Relaxed structures: BaOsCoO6

One point defect at a time was put into BaOsCoO6: O vacancy; Os interstitial; F interstitial. The perfect cell has 27 atoms. Its lattice was held, and the atoms relaxed.

A neutral O vacancy in BaOsCoO6 (P312), 27-atom cell, spin-polarized, relaxed in r2SCAN (doubtful):
26
Lattice="5.0851 0 5.6453 -2.5426 4.4039 5.6453 -2.5426 -4.4039 5.6453" pbc="T T T"
O -1.001 -1.778 3.9
O 1.992 -0.053 3.87
Ba -0.022 -0.114 5.61
O -2.23 0.083 7.197
O -1.414 -2.579 7.37
O 3.159 -0.096 7.365
O 0.837 1.674 7.385
O -1.606 2.736 7.398
O 0.967 -1.589 7.573
Os 2.418 1.451 8.285
Co -2.335 -1.379 8.425
Os -2.577 1.473 8.403
Co -0.034 2.952 8.449
Os 0.03 -2.94 8.533
Co 2.56 -1.429 8.528
O -0.976 1.669 9.424
O 1.519 2.702 9.441
O -2.942 -0.035 9.515
O 2.261 0.152 9.594
O 1.483 -2.519 9.661
O -1.182 -2.012 9.706
Ba 2.561 -4.352 11.245
Ba 0.078 -0.012 11.234
O -1.937 0.04 13.106
O 0.841 1.677 13.148
O 1.081 -1.874 13.208

A neutral O vacancy in BaOsCoO6 (P312), 27-atom cell, spin-polarized, relaxed in PBEsol:
26
Lattice="5.0855 0 5.5553 -2.5427 4.4041 5.5553 -2.5427 -4.4041 5.5553" pbc="T T T"
O -1.007 -1.784 3.843
O 1.977 -0.043 3.814
Ba -0.034 -0.106 5.518
O -2.238 0.053 7.074
O -1.434 -2.591 7.233
O 3.212 -0.084 7.276
O 0.845 1.685 7.282
O -1.59 2.718 7.268
O 0.98 -1.572 7.433
Os 2.443 1.457 8.173
Co -2.376 -1.404 8.275
Os -2.581 1.452 8.262
Co -0.033 2.948 8.318
Os 0.03 -2.936 8.385
Co 2.564 -1.429 8.394
O -0.98 1.666 9.283
O 1.498 2.686 9.32
O -2.965 -0.049 9.381
O 1.498 -2.516 9.505
O -1.173 -1.947 9.524
O 2.269 0.137 9.469
Ba 0.059 -0.007 11.034
Ba -5.062 0.032 11.061
O -1.92 0.021 12.891
O 0.844 1.694 12.917
O 1.079 -1.829 13.014

A neutral Os interstitial in BaOsCoO6 (P312), 27-atom cell, spin-polarized, relaxed in PBEsol (doubtful):
28
Lattice="5.0855 0 5.5553 -2.5427 4.4041 5.5553 -2.5427 -4.4041 5.5553" pbc="T T T"
O -0.998 -1.872 3.819
O 2.137 -0.076 3.825
O -0.986 1.796 3.861
Ba 0.037 -0.024 5.158
O 0.985 -1.473 7.243
O -1.772 -0.221 7.18
O 0.812 1.411 7.309
O -1.493 2.661 7.327
O -1.58 -2.816 7.388
O 3.248 -0.058 7.407
Os 0.04 -2.972 8.308
Co -2.559 -1.56 8.296
Co 2.618 -1.539 8.297
Os -0.063 -0.119 8.296
Os -2.482 1.397 8.283
Os 2.623 1.431 8.296
Co 0.048 2.912 8.294
O -3.157 -0.085 9.204
O 1.646 2.717 9.184
O 1.63 -2.748 9.265
O 1.7 -0.126 9.283
O -0.712 1.465 9.348
O -1.005 -1.548 9.412
Ba -5.011 -0.04 11.073
Ba 0.069 -0.08 11.433
O 1.134 -1.876 12.73
O -2.049 -0.052 12.772
O 1.075 1.764 12.766

A neutral F interstitial in BaOsCoO6 (P312), 27-atom cell, spin-polarized, relaxed in r2SCAN:
28
Lattice="5.0851 0 5.6453 -2.5426 4.4039 5.6453 -2.5426 -4.4039 5.6453" pbc="T T T"
O 2.008 0.156 3.802
O -1.009 -1.716 3.898
O -0.916 1.846 3.896
Ba -2.501 -4.323 5.645
Ba 0.084 0.13 5.669
O -1.535 -2.618 7.331
O 1.148 -1.745 7.289
O -2.051 0.105 7.344
O 3.123 0.102 7.487
O -1.464 2.749 7.453
O 0.919 1.612 7.771
Os 0.054 -2.842 8.351
Co -2.513 -1.374 8.395
Co 2.597 -1.395 8.468
Os -2.506 1.552 8.468
Co 0.024 3.02 8.541
Os 2.58 1.531 8.585
O -0.846 -1.445 9.165
O 1.564 -2.598 9.449
O -3.022 0.051 9.483
O 2.176 0.036 9.647
O -1.026 1.881 9.591
O 1.591 2.796 9.605
F -1.107 -2.192 11.291
Ba 0.02 0.019 11.267
O -1.966 0.028 13.04
O 1.073 1.889 13.038
O 0.96 -1.66 13.134

A neutral F interstitial in BaOsCoO6 (P312), 27-atom cell, spin-polarized, relaxed in PBEsol:
28
Lattice="5.0855 0 5.5553 -2.5427 4.4041 5.5553 -2.5427 -4.4041 5.5553" pbc="T T T"
O 2.003 0.149 3.745
O -1.016 -1.716 3.848
O -0.898 1.851 3.841
Ba -2.512 -4.317 5.555
Ba 0.099 0.144 5.581
O -1.545 -2.61 7.192
O 1.161 -1.742 7.153
O -2.05 0.103 7.212
O -1.461 2.764 7.33
O 3.12 0.094 7.363
O 0.907 1.618 7.654
Os 0.053 -2.842 8.205
Co -2.515 -1.376 8.255
Co 2.595 -1.393 8.333
Os -2.506 1.551 8.333
Co 0.024 3.024 8.411
Os 2.578 1.533 8.461
O -0.857 -1.438 9.012
O 1.569 -2.592 9.302
O -3.033 0.041 9.336
O 2.18 0.023 9.513
O -1.023 1.881 9.454
O 1.579 2.8 9.474
F -1.083 -2.206 11.111
Ba 0.016 0 11.085
O -1.961 0.009 12.825
O 1.069 1.895 12.817
O 0.963 -1.652 12.921
